Crystal record: AuBiTe2 (R3m)

AuBiTe2 was built from CuBiTe2 (R3m; itself made from MnTe by substitution) by replacing Cu by Au.

How was it computed?
Structure relaxed by PBEsol in the program VASP.

Computing times, on virtual CPUs of a shared server
Method | k-points | One run
PBEsol (VASP) | 9×9×9 | 96 s on 1 CPU
r2SCAN (VASP) | 9×9×9 | 8 min on 2 CPUs
One run is the wall time to compute the 4-atom cell from scratch, at fixed geometry with those k-points, plus any analysis of its bands, orbitals and charges, which differs between methods.

An atom moved by 1.1 Å as the cell relaxed, so its bonds may not be those that it was built with. A machine-learned potential finds that this structure, once disturbed, distorts and gains at least 91 meV per atom. The density of states is a broadened average over interpolated bands, and can be 20% or more from the value at the Fermi level itself. The Fermi velocity is from interpolated bands, which at times puts it 10 to 20% too low.

Where are the atoms?
The crystal is trigonal (R3m). Its primitive cell in extended XYZ format, in Å:
4
Lattice="-4.0804 0 0 2.0402 -3.5337 0 2.0402 1.1779 7.7794" pbc="T T T"
Au 2.04 -1.178 5.253
Te 0 -2.356 3.756
Te -2.04 -1.178 1.372
Bi 0 -2.356 7.123

What does the calculation predict?
Property | PBEsol
Formation energy (eV/atom) | 0.007
Volume per atom (Å³) | 28.04
Density of states at E_F (states/eV per atom) | 0.57
Mean Fermi velocity (10⁵ m/s) | 6.7

It has no band gap in PBEsol. The machine-learned potential PET-OMat-S has no result, as it relaxes the crystal to another structure.